Relaxed structures: TiNbAlC

The amount of Sn in TiNbAlC was varied, by putting it in place of one Al atom (next to 6 Al and 6 Ti) in cells of 32 and 16 atoms. In each cell the atoms and the lattice relaxed.

Sn substituting for Al (next to 6 Al and 6 Ti) in TiNbAlC (P-6m2), 12.5% Sn, relaxed in PBEsol (VASP):
{"group": "P-6m2", "cell": {"a": 6.119, "c": 13.833}, "sites": [["Al", "1e", "2/3", "1/3", 0], ["Al", "3j", 0.1666, 0.3331, 0], ["Al", "3k", 0.5003, 0.0005, 0.5], ["C", "2h", "1/3", "2/3", 0.2539], ["C", "6n", 0.3333, 0.1666, 0.2549], ["Nb", "2g", 0, 0, 0.163], ["Nb", "6n", 0.5001, 0.0003, 0.1628], ["Sn", "1b", 0, 0, 0.5], ["Ti", "2i", "2/3", "1/3", 0.3363], ["Ti", "6n", 0.1679, 0.3358, 0.3356]]}

Sn substituting for Al (next to 6 Al and 6 Ti) in TiNbAlC (P-6m2), 25% Sn, relaxed in PBEsol (VASP):
16
Lattice="3.0756 0 0 -1.5378 2.6636 0 0 0 27.5998" pbc="T T T"
Nb 0 1.776 1.172
Al 1.538 0.888 3.416
Nb 0 1.776 5.657
C 0 0 6.918
Ti 1.538 0.888 8.042
Sn 0 1.776 10.35
Ti 1.538 0.888 12.658
C 0 0 13.782
Nb 0 1.776 15.043
Al 1.538 0.888 17.283
Nb 0 1.776 19.528
C 0 0 20.793
Ti 1.538 0.888 21.912
Al 0 1.776 24.15
Ti 1.538 0.888 26.387
C 0 0 27.507
